Crystal record: SbWN (P4/nmm)

SbWN was modelled from NbWN (P4/nmm; itself made from NbCrN by substitution) by replacing Nb by Sb.

The geometry is from PBEsol (VASP, 520 eV cutoff) under symmetry constraints. Values from LDA (Quantum ESPRESSO) follow a separate relaxation.

Computing times, on virtual CPUs of a shared Intel Xeon server
Method | k-points | One run
PBEsol (VASP) | 12×12×5 | not given
LDA (Quantum ESPRESSO) | 12×12×5 | 2 min on 4 CPUs
One run is the wall time to compute the 6-atom cell from scratch, at fixed geometry with those k-points, plus any analysis of its bands, orbitals and charges, which differs between methods.

A machine-learned potential finds that this structure, once disturbed, distorts and gains at least 111 meV per atom. The density of states is a broadened average over interpolated bands, and can be 20% or more from the value at the Fermi level itself.

The crystal is tetragonal (P4/nmm). Its primitive cell in extended XYZ format, in Å:
6
Lattice="3.4425 0 0 0 3.4425 0 0 0 8.513" pbc="T T T"
N 0 1.721 1.766
N 1.721 0 6.747
Sb 1.721 0 1.698
Sb 0 1.721 6.815
W 0 1.721 3.74
W 1.721 0 4.773

Property | Method and value
Formation energy (eV/atom) | PBEsol gives 0.465, LDA gives 0.395
Volume per atom (Å³) | PBEsol gives 16.81, LDA gives 16.40
Density of states at E_F (states/eV per atom) | PBEsol gives 0.48, LDA gives 0.46
Highest phonon at Γ (cm⁻¹) | PBEsol gives 590

It has no band gap in PBEsol, and the states at the Fermi level are mainly W d. The machine-learned potential PET-OMAD-S has no result, as it relaxes the crystal to another structure.

At 0 K, PBEsol finds it unstable, with imaginary vibration at the zone centre (down to 147i cm⁻¹). In PBEsol it is unstable against its elements.